Relaxed structures: BaSrW2O8

One point defect at a time was put into BaSrW2O8: O vacancy (site 1 of 2); O vacancy (site 2 of 2). The perfect cell has 36 atoms. Its lattice was held, and the atoms relaxed.

BaSrW2O8 (I-4m2), relaxed in HSE06:
{"group": "I-4m2", "cell": {"a": 7.889, "c": 7.041}, "sites": [["Ba", "2a", 0, 0, 0], ["O", "8i", 0, 0.1797, 0.3482], ["O", "8i", 0, 0.3249, 0.9072], ["Sr", "2c", 0, 0.5, 0.25], ["W", "2b", 0, 0, 0.5], ["W", "2d", 0, 0.5, 0.75]]}

BaSrW2O8 (I-4m2), relaxed in PBEsol:
{"group": "I-4m2", "cell": {"a": 7.842, "c": 6.964}, "sites": [["Ba", "2a", 0, 0, 0], ["O", "8i", 0, 0.1817, 0.3456], ["O", "8i", 0, 0.3233, 0.9104], ["Sr", "2c", 0, 0.5, 0.25], ["W", "2b", 0, 0, 0.5], ["W", "2d", 0, 0.5, 0.75]]}

A neutral O vacancy (site 1 of 2) in BaSrW2O8 (I-4m2), 36-atom cell, relaxed in HSE06:
35
Lattice="-7.8886 0 0 0 -7.8886 0 -3.9443 -3.9443 10.5609" pbc="T T T"
W -3.944 -3.95 0.002
O -7.889 -2.594 0.586
O -7.889 -5.325 0.675
O -3.944 -5.375 1.059
O -3.944 -2.537 1.077
Sr -3.944 -7.889 1.775
W -7.889 -3.928 1.757
O -6.419 -7.897 2.47
O -1.469 -7.897 2.47
O -6.51 -3.934 2.873
O -1.379 -3.934 2.873
W -7.889 -8.236 3.386
Ba -3.944 -3.929 3.515
O -3.944 -9.258 4.223
O -3.944 -6.484 4.173
O -7.889 -9.346 4.777
W -3.944 -7.851 5.297
Sr -7.889 -3.818 5.302
O -5.367 -3.923 5.966
O -2.522 -3.923 5.966
O -5.325 -7.827 6.407
O -2.564 -7.827 6.407
W -3.944 -3.915 7.03
Ba -7.889 -7.898 7.056
O -7.889 -5.3 7.586
O -7.889 -10.437 7.729
O -3.944 -10.388 8.1
O -3.944 -5.328 8.1
Sr -3.944 -7.853 8.809
W -7.889 -3.975 8.773
O -9.302 -7.883 9.491
O -6.475 -7.883 9.491
O -9.273 -4.004 9.871
O -6.504 -4.004 9.871
Ba -3.944 -11.821 10.545

A neutral O vacancy (site 1 of 2) in BaSrW2O8 (I-4m2), 36-atom cell, relaxed in PBEsol:
35
Lattice="-7.8419 0 0 0 -7.8419 0 -3.9209 -3.9209 10.4458" pbc="T T T"
W -3.921 -3.936 0.003
O -7.842 -2.524 0.528
O -7.842 -5.256 0.655
O -3.921 -5.37 1.066
O -3.921 -2.515 1.084
Sr -3.921 -7.858 1.75
W -7.842 -3.844 1.735
O -6.369 -7.87 2.438
O -1.473 -7.87 2.438
O -6.457 -3.876 2.859
O -1.385 -3.876 2.859
W -7.842 -8.232 3.351
Ba -3.921 -3.912 3.476
O -3.921 -6.442 4.089
O -3.921 -9.225 4.167
O -7.842 -9.331 4.757
W -3.921 -7.802 5.237
Sr -7.842 -3.84 5.234
O -5.352 -3.903 5.881
O -2.49 -3.903 5.881
O -5.306 -7.767 6.357
O -2.535 -7.767 6.357
Ba -7.842 -7.866 6.982
W -3.921 -3.883 6.952
O -7.842 -5.297 7.483
O -7.842 -10.377 7.634
O -3.921 -10.295 8.023
O -3.921 -5.295 8.037
Sr -3.921 -7.785 8.713
W -7.842 -3.97 8.683
O -9.262 -7.845 9.369
O -6.421 -7.845 9.369
O -9.23 -3.995 9.794
O -6.454 -3.995 9.794
Ba -3.921 -11.709 10.43

A neutral O vacancy (site 1 of 2) in BaSrW2O8 (I-4m2), 36-atom cell, relaxed in r2SCAN:
35
Lattice="-7.8695 0 0 0 -7.8695 0 -3.9348 -3.9348 10.543" pbc="T T T"
W -3.935 -3.942 0.003
O -7.87 -2.564 0.57
O -7.87 -5.301 0.659
O -3.935 -5.374 1.063
O -3.935 -2.52 1.079
W -7.87 -3.901 1.748
Sr -3.935 -7.873 1.767
O -6.394 -7.858 2.472
O -1.476 -7.858 2.472
O -6.488 -3.912 2.872
O -1.381 -3.912 2.872
W -7.87 -8.197 3.392
Ba -3.935 -3.922 3.509
O -3.935 -9.246 4.209
O -3.935 -6.466 4.154
O -7.87 -9.342 4.761
W -3.935 -7.833 5.287
Sr -7.87 -3.848 5.282
O -5.365 -3.918 5.951
O -2.505 -3.918 5.951
O -5.317 -7.807 6.407
O -2.552 -7.807 6.407
Ba -7.87 -7.891 7.044
W -3.935 -3.906 7.019
O -7.87 -5.308 7.57
O -7.87 -10.419 7.707
O -3.935 -10.35 8.088
O -3.935 -5.323 8.095
Sr -3.935 -7.831 8.79
W -7.87 -3.978 8.761
O -9.291 -7.867 9.471
O -6.448 -7.867 9.471
O -9.256 -4.003 9.869
O -6.483 -4.003 9.869
Ba -3.935 -11.779 10.532

A neutral O vacancy (site 2 of 2) in BaSrW2O8 (I-4m2), 36-atom cell, relaxed in HSE06:
35
Lattice="-7.8886 0 0 0 -7.8886 0 -3.9443 -3.9443 10.5609" pbc="T T T"
Ba -7.889 -0.124 0.041
O -7.889 -2.767 0.378
O -3.944 -2.544 1.032
O -3.944 -5.388 1.061
Sr -3.944 -7.89 1.76
W -7.889 -3.733 1.885
O -6.475 -7.915 2.457
O -1.414 -7.915 2.457
O -6.473 -3.959 2.897
O -1.416 -3.959 2.897
W -7.889 -7.905 3.537
Ba -3.944 -3.927 3.522
O -3.944 -9.246 4.141
O -3.944 -6.483 4.147
O -7.889 -9.291 4.646
O -7.889 -6.488 4.602
W -3.944 -7.866 5.248
Sr -7.889 -3.951 5.308
O -5.361 -3.867 6.011
O -2.528 -3.867 6.011
O -5.322 -7.865 6.36
O -2.566 -7.865 6.36
Ba -7.889 -7.906 7.043
W -3.944 -3.878 7.077
O -7.889 -10.47 7.712
O -7.889 -5.338 7.719
O -3.944 -5.323 8.106
O -3.944 -10.39 8.204
Sr -3.944 -7.822 8.7
W -7.889 -3.955 8.823
O -9.299 -7.94 9.464
O -6.479 -7.94 9.464
O -9.277 -3.949 9.926
O -6.5 -3.949 9.926
W -7.889 -7.923 10.543

A neutral O vacancy (site 2 of 2) in BaSrW2O8 (I-4m2), 36-atom cell, relaxed in PBEsol:
35
Lattice="-7.8419 0 0 0 -7.8419 0 -3.9209 -3.9209 10.4458" pbc="T T T"
Ba -7.842 -0.075 0.045
O -7.842 -2.702 0.366
O -3.921 -2.515 1.044
O -3.921 -5.374 1.068
Sr -3.921 -7.852 1.74
W -7.842 -3.703 1.852
O -6.418 -7.88 2.417
O -1.424 -7.88 2.417
O -6.425 -3.946 2.869
O -1.417 -3.946 2.869
W -7.842 -7.882 3.501
Ba -3.921 -3.905 3.483
O -3.921 -9.21 4.081
O -3.921 -6.436 4.073
O -7.842 -9.272 4.622
O -7.842 -6.454 4.569
W -3.921 -7.818 5.189
Sr -7.842 -3.942 5.254
O -5.345 -3.842 5.922
O -2.497 -3.842 5.922
O -5.304 -7.81 6.311
O -2.538 -7.81 6.311
Ba -7.842 -7.865 6.967
W -3.921 -3.846 6.996
O -7.842 -10.399 7.608
O -7.842 -5.322 7.608
O -3.921 -5.293 8.037
O -3.921 -10.3 8.127
Sr -3.921 -7.766 8.605
W -7.842 -3.937 8.727
O -9.26 -7.892 9.345
O -6.423 -7.892 9.345
O -9.236 -3.929 9.839
O -6.448 -3.929 9.839
W -7.842 -7.877 10.43

A neutral O vacancy (site 2 of 2) in BaSrW2O8 (I-4m2), 36-atom cell, relaxed in r2SCAN:
35
Lattice="-7.8695 0 0 0 -7.8695 0 -3.9348 -3.9348 10.543" pbc="T T T"
Ba -7.87 -0.063 0.048
O -7.87 -2.726 0.384
O -3.935 -2.528 1.039
O -3.935 -5.387 1.064
Sr -3.935 -7.878 1.757
W -7.87 -3.741 1.862
O -6.447 -7.909 2.457
O -1.422 -7.909 2.457
O -6.453 -3.971 2.884
O -1.416 -3.971 2.884
W -7.87 -7.904 3.538
Ba -3.935 -3.917 3.515
O -3.935 -9.233 4.137
O -3.935 -6.465 4.119
O -7.87 -9.3 4.646
O -7.87 -6.478 4.605
W -3.935 -7.841 5.238
Sr -7.87 -3.958 5.295
O -5.359 -3.855 5.992
O -2.511 -3.855 5.992
O -5.316 -7.829 6.357
O -2.553 -7.829 6.357
Ba -7.87 -7.898 7.035
W -3.935 -3.855 7.061
O -7.87 -10.449 7.688
O -7.87 -5.341 7.699
O -3.935 -5.297 8.105
O -3.935 -10.332 8.181
Sr -3.935 -7.783 8.686
W -7.87 -3.953 8.808
O -9.288 -7.922 9.447
O -6.451 -7.922 9.447
O -9.261 -3.942 9.919
O -6.478 -3.942 9.919
W -7.87 -7.904 10.527
